Relaxed structures: GeSb2SeTe3

One point defect at a time was put into a sheet of GeSb2SeTe3: Se vacancy; Te-on-Se antisite; Sb vacancy (next to 3 Se and 3 Te). The perfect cell has 28 atoms. Its lattice was held, and the atoms relaxed.

A neutral Se vacancy in a sheet of GeSb2SeTe3, 28-atom cell, relaxed in PBEsol (GPAW):
27
Lattice="8.2523 0 0 -4.1261 7.1467 0 0 0 23.7383" pbc="T T F"
Te 0.004 0.002 6.603
Te 4.122 0.002 6.603
Te -2.063 3.573 6.618
Te 2.063 3.569 6.603
Ge 2.063 5.956 8.03
Ge -0.007 2.386 8.059
Ge 4.134 2.386 8.059
Ge -2.063 5.947 8.059
Se 6.189 1.17 9.946
Se 0.019 4.775 9.946
Se 4.108 4.775 9.946
Sb -2.063 3.573 11.335
Sb 0.09 0.052 11.397
Sb 4.036 0.052 11.397
Sb 2.063 3.47 11.397
Te 2.063 5.956 13.219
Te -0.018 2.393 13.4
Te 4.144 2.393 13.4
Te -2.063 5.934 13.4
Sb 2.063 1.191 15.353
Sb 6.189 1.161 15.446
Sb 0.026 4.779 15.446
Sb 4.1 4.779 15.446
Te -2.063 3.573 17.117
Te 0.046 0.026 17.172
Te 4.08 0.026 17.172
Te 2.063 3.52 17.172

A neutral Te-on-Se antisite in a sheet of GeSb2SeTe3, 28-atom cell, relaxed in PBEsol (GPAW):
28
Lattice="8.2523 0 0 -4.1261 7.1467 0 0 0 23.7383" pbc="T T F"
Te -2.063 3.573 6.396
Te 2.063 3.587 6.512
Te 0.011 7.14 6.512
Te 4.115 7.14 6.512
Ge -0.043 2.407 7.892
Ge 4.17 2.407 7.892
Ge -2.063 5.905 7.892
Ge 2.063 5.956 7.977
Te 2.063 1.191 9.781
Se 6.189 1.194 9.907
Se -0.003 4.763 9.907
Se 4.129 4.763 9.907
Sb -2.063 3.573 11.432
Sb 2.063 3.629 11.455
Sb 0.048 7.119 11.455
Sb 4.078 7.119 11.455
Te -0.001 2.383 13.429
Te 4.127 2.383 13.429
Te -2.063 5.954 13.429
Te 2.063 5.956 13.545
Sb 2.063 1.191 15.479
Sb 6.189 1.197 15.499
Sb -0.005 4.762 15.499
Sb 4.131 4.762 15.499
Te 0.006 0.003 17.232
Te 4.121 0.003 17.232
Te 2.063 3.567 17.232
Te -2.063 3.573 17.261

A neutral Sb vacancy (next to 3 Se and 3 Te) in a sheet of GeSb2SeTe3, 28-atom cell, relaxed in PBEsol (GPAW):
27
Lattice="8.2523 0 0 -4.1261 7.1467 0 0 0 23.7383" pbc="T T F"
Te 0 0 6.666
Te 4.126 0.023 6.694
Te 2.083 3.562 6.694
Te 6.169 3.562 6.694
Ge 0 2.386 8.074
Ge -2.06 5.954 8.074
Ge 2.06 5.954 8.074
Ge 4.126 2.382 8.283
Se 2.164 1.249 9.9
Se 6.089 1.249 9.9
Se 4.126 4.648 9.9
Se 0 4.764 9.893
Sb 4.126 0.026 11.438
Sb 2.086 3.56 11.438
Sb 6.166 3.56 11.438
Te 0 2.253 13.33
Te -2.175 6.02 13.33
Te 2.175 6.02 13.33
Te 4.126 2.382 13.424
Sb 0 4.764 15.025
Sb 2.048 1.182 15.435
Sb 6.205 1.182 15.435
Sb 4.126 4.782 15.435
Te -1.975 3.624 17.046
Te 1.975 3.624 17.046
Te 0 7.045 17.046
Te 0 0 17.189
